Relaxed structures from a DFT study of Bi on Si's site in Si3N4 (P63/m)

They can include metastable forms and reference structures, such as a clean host or a free molecule. Learned potentials proposed many of the starting structures, and made any amorphous part.

A periodic cell (BiN48Si35, charge +1), relaxed in r2SCAN:
84
Lattice="3.8028 -6.5866 5.8122 -7.6055 0 5.8122 -3.8028 -6.5866 -5.8122" pbc="T T T"
N -2.775 -8.766 -2.173
N -2.399 -4.571 -2.184
N -6.272 -6.438 -2.124
Si -4.005 -3.944 -2.067
N -1.139 -11.146 -1.003
Si -3.585 -9.284 -0.733
N -5.152 -8.555 -0.706
N -8.992 -6.803 -0.739
N -1.477 -6.741 -0.744
Si -6.21 -5.458 -0.698
Si -1.581 -5.016 -0.722
N -1.375 -1.956 -0.744
N -4.797 -4.46 -0.648
Bi -0.341 -10.451 0.729
N -7.597 -8.782 0.728
N -2.699 -8.84 0.729
N 0.052 -8.46 0.732
Si -6.008 -8.112 0.736
Si -8.972 -7.732 0.727
Si -1.443 -7.612 0.73
N -2.397 -4.568 0.739
N -3.793 -2.197 0.717
Si -2.199 -1.53 0.723
N -6.201 -6.396 0.751
Si -3.995 -3.912 0.768
Si -2.553 -12.11 2.233
Si -5.425 -11.665 2.159
N -3.843 -10.986 2.162
Si -3.591 -9.28 2.191
N -5.164 -8.556 2.183
N -8.989 -6.804 2.198
N -1.489 -6.744 2.203
Si -6.197 -5.446 2.191
Si 1.377 -5.41 2.166
Si -9.128 -5.082 2.216
Si -1.587 -5.019 2.199
N -7.558 -4.391 2.208
N -4.802 -4.429 2.193
N 0.009 -4.37 2.189
Si -7.366 -2.677 2.182
Si 0.224 -2.656 2.177
N -1.363 -1.957 2.184
N -1.134 -11.163 2.456
Si -7.804 -10.507 3.526
N -6.225 -11.206 3.624
N -2.775 -8.771 3.628
N -0.023 -8.822 3.595
Si -6.001 -8.109 3.643
Si 1.579 -8.146 3.603
Si -8.986 -7.741 3.647
Si -1.386 -7.74 3.623
N -6.199 -6.39 3.643
N 1.305 -6.436 3.567
N -2.424 -4.584 3.645
Si -4.01 -3.908 3.626
N -6.572 -2.161 3.629
N -3.794 -2.208 3.617
Si -2.203 -1.555 3.65
Si -5.162 -1.161 3.625
N -7.602 -8.8 3.679
Si -5.331 -11.676 5.043
Si 1.252 -5.522 5.029
N -3.76 -10.98 5.055
Si -3.568 -9.268 5.083
N -5.148 -8.554 5.085
N -1.392 -6.797 5.08
Si -6.217 -5.397 5.062
Si -1.623 -5.075 5.086
N -7.595 -4.365 5.087
N -4.828 -4.383 5.054
N -0.039 -4.402 5.097
Si -7.384 -2.648 5.08
N -6.054 -11.238 6.536
N -2.768 -8.767 6.536
Si -5.905 -8.003 6.53
Si -1.371 -7.748 6.532
N 1.4 -6.382 6.536
N -6.129 -6.311 6.516
N -2.46 -4.637 6.528
Si -4.023 -3.903 6.494
N -6.584 -2.148 6.536
N -4.827 -4.4 7.929
N -5.148 -8.553 7.979
N -1.382 -6.794 7.982

A periodic cell (BiN48Si35, charge -1), relaxed in r2SCAN:
84
Lattice="3.8028 -6.5866 5.8122 -7.6055 0 5.8122 -3.8028 -6.5866 -5.8122" pbc="T T T"
N -2.796 -8.736 -2.179
N -2.367 -4.561 -2.208
N -6.325 -6.404 -2.139
N -1.108 -11.158 -0.834
Si -3.6 -9.219 -0.716
N -5.19 -8.521 -0.731
N -8.996 -6.753 -0.719
N -1.456 -6.756 -0.733
Si -6.166 -5.421 -0.723
Si -1.583 -5.047 -0.735
N -4.743 -4.456 -0.731
N -1.373 -1.904 -0.724
Bi -0.09 -12.327 0.716
N -7.593 -8.766 0.718
N -2.817 -8.713 0.723
N 0.005 -8.677 0.734
Si -6.007 -8.081 0.734
Si -1.331 -7.76 0.726
Si -8.942 -7.718 0.735
N -6.187 -6.359 0.738
N -2.388 -4.552 0.722
Si -3.987 -3.913 0.712
N -3.83 -2.191 0.724
Si -2.264 -1.518 0.718
Si -2.564 -11.999 2.244
Si -5.446 -11.621 2.19
N -3.875 -10.924 2.182
Si -3.6 -9.211 2.169
N -5.195 -8.53 2.188
N -8.993 -6.76 2.192
N -1.463 -6.757 2.179
Si -6.162 -5.42 2.194
Si 1.387 -5.421 2.158
Si -1.588 -5.053 2.177
Si -9.047 -4.994 2.194
N -4.767 -4.417 2.168
N 0.002 -4.364 2.178
N -7.483 -4.335 2.233
Si 0.214 -2.659 2.181
Si -7.378 -2.613 2.186
N -1.371 -1.907 2.167
N -1.086 -11.173 2.292
Si -0.195 -10.524 3.576
N -7.621 -8.777 3.635
N -0.02 -8.804 3.645
N -2.779 -8.728 3.615
Si 1.559 -8.113 3.597
Si -1.371 -7.723 3.605
N -6.185 -6.368 3.64
N 1.265 -6.409 3.582
N -2.43 -4.576 3.628
Si -4.011 -3.891 3.625
N -3.815 -2.183 3.611
Si -2.234 -1.508 3.638
Si -5.176 -1.119 3.637
N -6.216 -11.176 3.672
Si -7.833 -10.5 3.692
Si -6.026 -8.103 3.657
Si -8.986 -7.721 3.656
N -6.584 -2.118 3.651
N -3.684 -10.921 5.042
Si 1.231 -5.423 5.01
Si -5.251 -11.573 5.08
Si -3.575 -9.201 5.075
N -5.157 -8.535 5.081
N -1.418 -6.768 5.075
Si -6.21 -5.412 5.092
Si -1.639 -5.047 5.084
N -7.595 -4.362 5.091
N -4.825 -4.364 5.07
N -0.075 -4.34 5.077
Si -7.392 -2.651 5.089
N -5.932 -11.099 6.545
N -2.778 -8.719 6.538
Si -6.078 -8.119 6.536
Si -1.387 -7.707 6.533
N 1.249 -6.361 6.537
N -6.113 -6.334 6.525
N -2.467 -4.612 6.541
Si -4.037 -3.894 6.547
N -6.564 -2.152 6.544
N -5.151 -8.52 7.996
N -1.417 -6.759 7.993
N -4.818 -4.386 8.006

A periodic cell (BiN48Si35, charge -3), relaxed in r2SCAN:
84
Lattice="3.8028 -6.5866 5.8122 -7.6055 0 5.8122 -3.8028 -6.5866 -5.8122" pbc="T T T"
N -2.82 -8.595 -2.26
N -2.395 -4.585 -2.209
N -6.295 -6.439 -2.135
N -1.593 -10.548 -1.003
Si -3.251 -9.462 -0.772
N -5.108 -8.611 -0.739
N -8.99 -6.767 -0.722
N -1.433 -6.755 -0.726
Si -6.182 -5.443 -0.731
Si -1.598 -5.055 -0.738
N -4.769 -4.451 -0.744
N -1.394 -1.958 -0.7
N -7.555 -8.773 0.693
N -2.79 -8.718 0.743
N 0.035 -8.647 0.733
Si -5.933 -8.121 0.682
Si -1.32 -7.766 0.737
Si -8.903 -7.721 0.738
N -6.154 -6.38 0.729
N -2.404 -4.583 0.729
Si -4.006 -3.936 0.703
N -3.859 -2.218 0.722
Si -2.291 -1.552 0.747
Bi -0.078 -12.568 0.77
Si -5.503 -11.636 2.215
N -1.164 -11.09 2.247
N -3.919 -10.959 2.214
Si -3.589 -9.251 2.154
N -5.17 -8.536 2.184
N -8.827 -6.755 2.179
N -1.443 -6.759 2.196
Si -6.185 -5.44 2.186
Si 1.417 -5.396 2.196
Si -1.579 -5.05 2.193
Si -9.096 -5.024 2.173
N -7.51 -4.358 2.237
N -4.788 -4.423 2.164
N 0.013 -4.356 2.203
Si -7.386 -2.646 2.191
Si 0.21 -2.629 2.171
N -1.428 -2.027 2.168
Si -2.565 -12.014 2.255
Si -0.233 -10.534 3.532
N -2.781 -8.76 3.617
N -0.013 -8.803 3.643
N -7.59 -8.715 3.609
Si -5.999 -8.09 3.641
Si 1.572 -8.115 3.615
Si -8.963 -7.678 3.628
Si -1.382 -7.746 3.612
N 1.385 -6.4 3.618
N -2.454 -4.62 3.636
Si -4.015 -3.899 3.618
N -3.808 -2.195 3.61
Si -5.172 -1.14 3.645
N -6.315 -11.176 3.691
Si -7.931 -10.393 3.706
N -6.146 -6.358 3.652
N -6.586 -2.145 3.652
Si -2.182 -1.562 3.678
N -3.729 -10.958 5.041
Si -5.333 -11.584 5.092
Si -3.582 -9.239 5.073
N -5.142 -8.524 5.081
N -1.471 -6.814 5.082
Si -6.204 -5.411 5.104
Si 1.375 -5.41 5.072
Si -1.654 -5.085 5.101
N -0.1 -4.472 5.125
N -7.603 -4.374 5.098
N -4.833 -4.356 5.064
Si -7.393 -2.663 5.094
N -2.789 -8.759 6.543
Si -6.054 -8.102 6.541
Si -1.407 -7.73 6.541
N -2.503 -4.662 6.548
Si -4.034 -3.886 6.534
N -6.536 -2.177 6.525
N -5.986 -11.124 6.55
N 1.203 -6.412 6.594
N -6.081 -6.316 6.55
N -5.146 -8.532 8.004
N -1.461 -6.781 8.005
N -4.817 -4.343 7.982

A periodic cell (BiN48Si35, charge -2, atomic moments summing to 0.7 μB), relaxed in r2SCAN:
84
Lattice="3.8028 -6.5866 5.8122 -7.6055 0 5.8122 -3.8028 -6.5866 -5.8122" pbc="T T T"
N -2.802 -8.712 -2.189
N -6.29 -6.401 -2.16
N -2.387 -4.566 -2.21
N -1.177 -11.013 -0.814
Si -3.586 -9.232 -0.721
N -5.183 -8.527 -0.738
N -8.931 -6.771 -0.723
N -1.453 -6.753 -0.735
Si -6.168 -5.419 -0.738
Si -1.595 -5.044 -0.742
N -4.751 -4.445 -0.731
N -1.391 -1.942 -0.72
Bi -0.038 -12.502 0.73
N -7.572 -8.781 0.714
N -2.826 -8.698 0.722
N 0.015 -8.647 0.738
Si -5.991 -8.082 0.73
Si -1.333 -7.759 0.726
Si -8.908 -7.725 0.735
N -6.176 -6.359 0.731
N -2.396 -4.562 0.724
Si -3.994 -3.915 0.709
N -3.84 -2.193 0.727
Si -2.275 -1.519 0.717
Si -2.531 -11.968 2.229
Si -5.457 -11.63 2.196
N -3.891 -10.935 2.176
Si -3.591 -9.229 2.169
N -5.185 -8.529 2.188
N -8.917 -6.773 2.191
N -1.464 -6.754 2.182
Si -6.175 -5.421 2.192
Si 1.401 -5.411 2.171
Si -1.585 -5.05 2.177
Si -9.078 -5.011 2.189
N -4.777 -4.415 2.168
N 0.006 -4.362 2.18
N -7.501 -4.343 2.24
Si 0.214 -2.652 2.179
Si -7.385 -2.624 2.19
N -1.394 -1.953 2.159
N -1.157 -11.032 2.27
Si -0.225 -10.51 3.549
N -7.608 -8.771 3.634
N -2.79 -8.718 3.621
Si 1.559 -8.105 3.606
Si -1.376 -7.724 3.607
N -6.173 -6.365 3.644
N 1.296 -6.397 3.597
N -2.437 -4.587 3.629
Si -4.011 -3.893 3.623
N -3.809 -2.188 3.605
Si -2.226 -1.508 3.63
Si -5.169 -1.126 3.639
N -6.234 -11.186 3.67
Si -7.855 -10.49 3.722
N -0.018 -8.788 3.655
Si -6.02 -8.102 3.656
Si -8.973 -7.722 3.653
N -6.582 -2.124 3.653
N -3.701 -10.933 5.032
Si 1.271 -5.387 5.023
Si -5.281 -11.592 5.082
Si -3.581 -9.215 5.075
N -5.155 -8.529 5.085
N -1.43 -6.774 5.079
Si -6.21 -5.408 5.095
Si -1.639 -5.054 5.087
N -7.599 -4.362 5.094
N -4.827 -4.358 5.069
N -0.086 -4.347 5.078
Si -7.396 -2.648 5.091
N -5.944 -11.123 6.543
N -2.784 -8.731 6.541
Si -6.07 -8.107 6.54
Si -1.396 -7.713 6.534
N 1.258 -6.362 6.536
N -6.096 -6.321 6.532
N -2.475 -4.633 6.54
Si -4.032 -3.901 6.549
N -6.553 -2.148 6.541
N -5.15 -8.515 8.002
N -1.426 -6.769 7.995
N -4.815 -4.372 8.005

A periodic cell (BiN48Si35, atomic moments summing to 0.7 μB), relaxed in r2SCAN:
84
Lattice="3.8028 -6.5866 5.8122 -7.6055 0 5.8122 -3.8028 -6.5866 -5.8122" pbc="T T T"
N -2.8 -8.733 -2.178
N -2.367 -4.569 -2.208
N -6.32 -6.404 -2.142
N -1.107 -11.158 -0.816
Si -3.613 -9.228 -0.723
N -5.195 -8.524 -0.729
N -8.994 -6.756 -0.716
N -1.443 -6.757 -0.728
Si -6.165 -5.422 -0.727
Si -1.58 -5.034 -0.735
N -4.746 -4.445 -0.741
N -1.381 -1.911 -0.728
Bi -0.086 -12.355 0.716
N -7.592 -8.767 0.745
N -2.822 -8.719 0.724
N 0.012 -8.668 0.725
Si -6.009 -8.078 0.735
Si -8.942 -7.722 0.735
Si -1.412 -7.713 0.724
N -6.181 -6.357 0.736
N -2.391 -4.561 0.721
Si -3.99 -3.915 0.707
N -3.832 -2.194 0.697
Si -2.268 -1.52 0.717
Si -2.565 -12.004 2.241
Si -5.447 -11.629 2.189
N -3.876 -10.928 2.181
Si -3.612 -9.224 2.176
N -5.202 -8.532 2.193
N -8.986 -6.767 2.196
N -1.444 -6.759 2.173
Si -6.161 -5.418 2.19
Si 1.389 -5.405 2.171
Si -9.048 -4.999 2.192
Si -1.586 -5.04 2.177
N -4.77 -4.413 2.165
N 0.003 -4.361 2.178
N -7.486 -4.338 2.233
Si 0.21 -2.654 2.178
Si -7.367 -2.622 2.187
N -1.377 -1.911 2.164
N -1.086 -11.174 2.274
N -0.019 -8.805 3.541
Si -0.196 -10.542 3.563
N -2.785 -8.724 3.615
Si 1.566 -8.104 3.601
Si -1.379 -7.724 3.606
N -6.183 -6.364 3.641
N 1.269 -6.405 3.585
N -2.434 -4.588 3.625
Si -4.011 -3.891 3.624
N -3.815 -2.185 3.612
N -6.588 -2.115 3.65
Si -2.235 -1.508 3.637
Si -5.175 -1.119 3.638
N -6.214 -11.178 3.673
Si -7.829 -10.517 3.706
N -7.62 -8.776 3.739
Si -6.02 -8.092 3.657
Si -8.997 -7.723 3.654
N -3.687 -10.924 5.043
Si 1.231 -5.423 5.019
Si -5.253 -11.58 5.083
Si -3.565 -9.212 5.078
N -5.154 -8.529 5.085
N -1.412 -6.775 5.07
Si -6.208 -5.398 5.085
Si -1.641 -5.052 5.084
N -7.595 -4.359 5.092
N -4.823 -4.361 5.074
N -0.077 -4.344 5.077
Si -7.392 -2.647 5.088
N -5.942 -11.097 6.546
N -2.781 -8.716 6.539
Si -5.987 -8.068 6.537
Si -1.386 -7.708 6.532
N 1.248 -6.365 6.537
N -6.119 -6.324 6.529
N -2.469 -4.622 6.54
N -6.566 -2.151 6.542
Si -4.033 -3.895 6.551
N -5.151 -8.518 7.994
N -1.413 -6.764 7.992
N -4.815 -4.378 8.015

A periodic cell (BiN48Si35, charge -5), relaxed in r2SCAN:
84
Lattice="3.8028 -6.5866 5.8122 -7.6055 0 5.8122 -3.8028 -6.5866 -5.8122" pbc="T T T"
N -2.817 -8.56 -2.284
N -6.171 -6.431 -2.176
N -2.473 -4.569 -2.233
N -1.58 -10.491 -1.087
Si -3.22 -9.443 -0.78
N -8.879 -6.763 -0.762
Si -6.174 -5.443 -0.766
Si -1.622 -5.047 -0.765
N -5.088 -8.628 -0.747
N -1.422 -6.744 -0.746
N -4.753 -4.471 -0.695
N -1.402 -2.031 -0.715
Bi -0.176 -12.657 0.739
N -7.54 -8.751 0.687
N -2.764 -8.692 0.727
Si -5.871 -8.151 0.715
Si -1.314 -7.751 0.732
Si -8.922 -7.7 0.709
N -6.136 -6.388 0.718
N -2.39 -4.603 0.734
Si -4.007 -3.992 0.739
N -3.87 -2.301 0.747
Si -2.318 -1.607 0.729
N 0.043 -8.624 0.756
Si -9.15 -5.001 2.148
N -1.409 -2.051 2.146
Si -2.382 -12.021 2.15
Si -5.48 -11.644 2.202
N -3.899 -11.067 2.17
Si -3.278 -9.453 2.216
N -5.085 -8.603 2.185
N -8.859 -6.732 2.163
N -1.417 -6.739 2.197
Si -6.204 -5.455 2.175
Si -1.548 -5.041 2.195
N -4.787 -4.46 2.196
N -7.538 -4.357 2.218
N 0.04 -4.358 2.202
Si -7.371 -2.636 2.189
Si 0.236 -2.635 2.155
N -1.602 -10.546 2.548
Si -0.318 -10.398 3.596
N -7.556 -8.688 3.577
Si -5.932 -8.113 3.599
Si 1.594 -8.078 3.63
Si -8.942 -7.669 3.606
Si -1.397 -7.674 3.65
N -6.14 -6.369 3.643
N 1.456 -6.37 3.62
N -2.418 -4.601 3.639
Si -3.992 -3.903 3.621
N -3.78 -2.199 3.596
Si -5.148 -1.144 3.637
N -6.311 -11.182 3.678
Si -7.907 -10.362 3.668
N -0.003 -8.702 3.717
N -2.837 -8.591 3.695
N -6.566 -2.162 3.662
Si -2.144 -1.554 3.666
N -3.726 -10.938 5.037
Si -5.336 -11.596 5.078
Si -3.577 -9.202 5.1
N -5.157 -8.529 5.101
N -1.475 -6.766 5.107
Si -6.196 -5.419 5.092
Si 1.473 -5.398 5.135
Si -1.602 -5.047 5.117
N -0.041 -4.457 5.128
N -7.61 -4.392 5.068
N -4.82 -4.362 5.054
Si -7.383 -2.68 5.094
N -6.054 -11.153 6.517
Si -6.047 -8.09 6.546
N 0.961 -6.561 6.544
N -6.066 -6.305 6.549
N -2.49 -4.638 6.539
Si -4.016 -3.86 6.517
N -6.477 -2.271 6.513
N -2.766 -8.738 6.56
Si -1.327 -7.705 6.551
N -5.14 -8.527 8.011
N -1.508 -6.797 8.02
Si -6.151 -5.384 8.017
N -4.787 -4.337 7.953

A periodic cell (BiN48Si35, charge -4, atomic moments summing to 0.7 μB), relaxed in r2SCAN:
84
Lattice="3.8028 -6.5866 5.8122 -7.6055 0 5.8122 -3.8028 -6.5866 -5.8122" pbc="T T T"
N -2.827 -8.581 -2.269
N -2.416 -4.577 -2.211
N -6.242 -6.439 -2.142
N -1.595 -10.51 -1.019
Si -3.241 -9.457 -0.773
N -8.859 -6.761 -0.771
N -5.113 -8.622 -0.737
N -1.434 -6.753 -0.731
Si -6.174 -5.44 -0.737
Si -1.61 -5.054 -0.744
N -4.761 -4.452 -0.714
N -1.394 -1.969 -0.69
Bi -0.084 -12.665 0.599
N -7.574 -8.751 0.693
N -2.795 -8.698 0.742
N 0.037 -8.639 0.731
Si -5.941 -8.122 0.685
Si -1.323 -7.761 0.736
Si -8.952 -7.689 0.716
N -6.147 -6.377 0.73
N -2.399 -4.585 0.736
Si -4.003 -3.943 0.72
N -3.862 -2.23 0.734
Si -2.301 -1.546 0.758
Si -2.523 -11.999 2.249
Si -5.498 -11.63 2.209
N -3.921 -10.967 2.215
Si -3.57 -9.268 2.159
N -5.167 -8.54 2.184
N -1.435 -6.758 2.197
N -8.839 -6.738 2.179
Si -6.198 -5.435 2.183
Si 1.428 -5.395 2.207
Si -1.57 -5.052 2.195
Si -9.127 -5.012 2.163
N -4.791 -4.429 2.178
N 0.02 -4.366 2.21
N -7.528 -4.35 2.226
Si -7.382 -2.637 2.195
Si 0.218 -2.642 2.165
N -1.419 -2.041 2.162
N -1.272 -10.922 2.334
Si -0.26 -10.499 3.554
N -7.584 -8.702 3.596
N -2.803 -8.715 3.627
Si -5.991 -8.086 3.637
Si 1.577 -8.099 3.63
Si -8.964 -7.673 3.618
Si -1.387 -7.731 3.623
N 1.4 -6.389 3.624
N -2.439 -4.619 3.639
Si -4.005 -3.905 3.621
N -3.79 -2.205 3.595
Si -5.145 -1.141 3.63
N -6.308 -11.159 3.683
Si -7.923 -10.381 3.701
N -0.008 -8.771 3.673
N -6.148 -6.354 3.65
N -6.571 -2.147 3.658
Si -2.166 -1.56 3.672
N -3.719 -10.944 5.038
Si -5.319 -11.595 5.073
Si -3.579 -9.225 5.077
N -5.146 -8.517 5.087
N -1.478 -6.8 5.088
Si -6.203 -5.407 5.103
Si 1.434 -5.409 5.11
Si -1.629 -5.071 5.108
N -0.071 -4.47 5.133
N -7.611 -4.384 5.086
N -4.827 -4.358 5.064
Si -7.39 -2.673 5.094
N -6.01 -11.139 6.522
N -2.786 -8.75 6.548
Si -6.053 -8.094 6.546
Si -1.392 -7.721 6.541
N -2.499 -4.643 6.543
Si -4.034 -3.864 6.535
N -6.499 -2.267 6.523
N 1.12 -6.436 6.612
N -6.079 -6.309 6.552
N -5.147 -8.525 8.012
N -1.482 -6.779 8.002
N -4.805 -4.348 7.982

A periodic cell (BiN48Si35, atomic moments summing to 0.7 μB), relaxed in r2SCAN:
84
Lattice="3.8028 -6.5866 5.8122 -7.6055 0 5.8122 -3.8028 -6.5866 -5.8122" pbc="T T T"
N -2.785 -8.755 -2.172
N -2.385 -4.564 -2.179
N -6.318 -6.461 -2.108
Si -4.011 -3.966 -2.052
N -1.172 -11.173 -1.112
Si -3.583 -9.283 -0.728
N -5.16 -8.565 -0.709
N -8.993 -6.807 -0.742
N -1.482 -6.734 -0.745
Si -6.203 -5.461 -0.698
Si -1.572 -5.013 -0.721
N -1.38 -1.951 -0.748
N -4.779 -4.479 -0.616
Bi -0.364 -10.484 0.728
N -7.595 -8.778 0.713
N -2.725 -8.798 0.73
N 0.051 -8.416 0.743
Si -6.006 -8.112 0.736
Si -8.973 -7.727 0.727
Si -1.426 -7.606 0.733
N -2.38 -4.556 0.745
N -3.794 -2.198 0.725
Si -2.203 -1.516 0.721
N -6.2 -6.398 0.756
Si -3.984 -3.916 0.778
Si -5.425 -11.663 2.159
N -3.845 -10.989 2.155
Si -3.59 -9.281 2.187
N -5.17 -8.563 2.186
N -8.981 -6.805 2.202
N -1.504 -6.74 2.212
Si -6.19 -5.447 2.195
Si 1.393 -5.408 2.16
Si -9.117 -5.078 2.21
Si -1.575 -5.021 2.201
N -7.541 -4.389 2.225
N -4.788 -4.439 2.197
N 0.019 -4.367 2.19
Si -7.372 -2.675 2.183
Si 0.222 -2.651 2.179
N -1.367 -1.953 2.183
Si -2.543 -12.105 2.256
N -1.159 -11.199 2.556
Si -7.809 -10.516 3.51
N 1.26 -6.456 3.544
N -6.215 -11.199 3.621
N -2.785 -8.765 3.627
N -0.032 -8.838 3.618
Si 1.562 -8.153 3.593
Si -6.005 -8.114 3.648
Si -1.387 -7.746 3.623
N -6.191 -6.391 3.646
N -2.414 -4.577 3.645
Si -4.002 -3.911 3.622
N -6.574 -2.159 3.63
N -3.8 -2.216 3.606
Si -5.163 -1.161 3.625
N -7.604 -8.801 3.668
Si -8.987 -7.741 3.651
Si -2.214 -1.56 3.652
N -3.743 -10.979 5.043
Si 1.262 -5.517 5
N -4.819 -4.376 5.042
Si -5.321 -11.673 5.051
Si -3.572 -9.268 5.082
N -5.149 -8.552 5.089
N -1.406 -6.8 5.081
Si -6.203 -5.395 5.065
Si -1.617 -5.075 5.086
N -7.584 -4.362 5.094
N -0.04 -4.403 5.094
Si -7.389 -2.642 5.08
N -6.005 -11.247 6.537
N -2.768 -8.772 6.537
Si -5.929 -7.997 6.531
Si -1.374 -7.75 6.533
N 1.391 -6.372 6.532
N -6.084 -6.294 6.511
N -2.455 -4.635 6.523
Si -4.015 -3.9 6.48
N -6.588 -2.141 6.537
N -4.818 -4.389 7.899
N -5.149 -8.552 7.976
N -1.397 -6.796 7.98

A periodic cell (BiN96Si71, charge +1), relaxed in r2SCAN:
168
Lattice="0 13.1731 0 11.4083 6.5866 0 -3.8028 6.5866 -11.6244" pbc="T T T"
N -2.256 8.51 -10.899
N 1.022 10.993 -10.901
N 3.803 10.988 -10.897
Si 5.396 11.654 -10.9
Si -2.112 11.774 -10.901
Si 2.418 12.016 -10.902
N 5.195 13.391 -10.899
N -2.323 13.467 -10.907
N 1.332 15.127 -10.905
Si -0.23 15.868 -10.907
Bi 7.273 15.9 -10.894
N 4.892 17.513 -10.896
N -2.789 17.614 -10.899
N 0.004 17.577 -10.9
N 7.646 17.897 -10.895
Si 1.592 18.248 -10.893
Si -1.374 18.617 -10.897
Si 6.151 18.741 -10.893
N 1.415 19.969 -10.888
N 5.19 21.772 -10.891
Si 3.597 22.445 -10.887
N -1.36 11.214 -9.456
Si 2.16 14.682 -9.454
N 3.747 15.362 -9.456
N -1.387 6.37 -9.425
Si -1.532 8.084 -9.4
N 0.035 8.783 -9.414
N 2.802 8.754 -9.441
Si 0.224 10.497 -9.442
N 6.227 11.224 -9.438
N 2.387 12.963 -9.449
Si 5.048 14.251 -9.386
Si -2.42 14.371 -9.442
N -1.03 15.389 -9.447
Si 4.003 17.068 -9.432
N 2.439 17.798 -9.448
N 6.113 19.605 -9.416
Si 1.407 20.909 -9.433
Si 6.006 21.333 -9.425
N 7.603 21.983 -9.441
Si 7.816 23.7 -9.443
N 6.46 15.211 -9.166
Si -1.375 5.424 -7.975
N -2.418 8.561 -7.976
Si 3.584 9.256 -7.981
N 1.015 10.998 -7.99
N 3.786 10.964 -7.992
Si 5.377 11.621 -7.971
Si -2.221 11.651 -8.011
Si 2.417 12.014 -7.99
N -2.417 13.376 -8.02
N 1.359 15.135 -7.996
Si -0.212 15.859 -8.003
N 7.584 17.544 -8.021
N 0.011 17.568 -7.982
N 4.812 17.573 -7.989
Si 1.6 18.242 -7.986
Si 6.2 18.609 -7.989
N 1.421 19.962 -7.984
N 5.181 21.766 -7.971
N 8.623 24.178 -7.984
N 5.116 13.329 -7.937
Si 7.398 15.826 -7.868
N -1.391 11.196 -6.558
Si 2.21 14.686 -6.551
N -1.029 15.342 -6.572
Si 8.977 20.908 -6.561
N -1.406 6.379 -6.526
Si 1.379 7.737 -6.532
Si -1.586 8.101 -6.517
N 0 8.78 -6.53
N 2.78 8.753 -6.535
Si 0.201 10.498 -6.542
Si 7.816 10.497 -6.533
N 6.229 11.196 -6.526
N 2.383 12.964 -6.543
Si 5.164 14.309 -6.503
N 6.582 15.315 -6.457
N 3.8 15.364 -6.544
Si 4.006 17.079 -6.532
N 2.426 17.786 -6.533
N 6.187 19.55 -6.539
Si 6.012 21.281 -6.53
N 7.604 21.953 -6.54
N -0.005 4.382 -5.079
Si 1.586 5.063 -5.082
Si -1.385 5.426 -5.078
N 1.404 6.786 -5.081
N 5.171 8.553 -5.083
Si 3.586 9.255 -5.088
N 1.01 11 -5.093
N 3.796 10.97 -5.091
N 8.622 10.995 -5.08
Si 5.388 11.642 -5.073
Si 2.416 12.014 -5.093
N 5.197 13.363 -5.058
N 1.375 15.144 -5.106
N 8.984 15.141 -5.069
Si -0.212 15.839 -5.138
N 4.811 17.581 -5.084
N 7.596 17.554 -5.085
Si 9.189 18.23 -5.101
Si 6.214 18.598 -5.086
N 8.996 19.951 -5.119
Si 7.398 15.837 -5.032
Si 2.216 14.688 -3.659
N -1.025 15.319 -3.712
Si 8.964 20.899 -3.673
N 2.416 4.613 -3.624
N 6.184 6.377 -3.638
Si 1.378 7.739 -3.634
Si 6.005 8.1 -3.636
N 0.002 8.781 -3.629
N 2.777 8.761 -3.638
N 7.598 8.778 -3.635
Si 0.209 10.498 -3.641
Si 7.811 10.492 -3.634
N 6.23 11.196 -3.625
N 2.393 12.967 -3.644
N 9.995 12.963 -3.623
Si 5.178 14.32 -3.616
Si 9.822 14.693 -3.623
N 6.583 15.333 -3.6
N 3.803 15.367 -3.638
Si 4.005 17.084 -3.632
N 10.029 17.783 -3.648
Si -0.206 2.655 -2.302
Si 1.585 5.07 -2.172
Si 6.218 5.428 -2.189
N 1.394 6.794 -2.172
N 5.158 8.546 -2.189
Si 3.587 9.273 -2.196
N 1.015 11.008 -2.19
N 3.812 10.982 -2.192
N 8.618 10.987 -2.176
Si 5.402 11.654 -2.174
Si 2.427 12.012 -2.197
Si 10.006 12.022 -2.173
N 5.222 13.374 -2.166
N 1.385 15.147 -2.197
N 8.986 15.179 -2.185
Si 7.389 15.842 -2.163
N 7.587 17.55 -2.177
N 4.817 17.586 -2.185
Si 9.177 18.209 -2.202
N 8.918 19.918 -2.24
N -0.017 4.372 -2.146
N 10.263 8.627 -1.004
Si 8.852 7.663 -0.788
Si 2.272 14.67 -0.773
N 3.839 15.37 -0.755
Si 4.025 3.911 -0.734
N 2.441 4.63 -0.724
N 6.19 6.378 -0.732
Si 1.384 7.787 -0.747
Si 5.962 8.096 -0.73
N -0.003 8.81 -0.73
N 2.775 8.805 -0.745
N 7.551 8.774 -0.723
Si 0.21 10.527 -0.731
Si 7.805 10.48 -0.736
N 6.242 11.211 -0.713
N 2.415 12.956 -0.745
N 9.917 13.018 -0.746
Si 5.209 14.322 -0.719
Si 9.81 14.746 -0.732
N 6.604 15.339 -0.708
N 10.028 17.81 -0.738
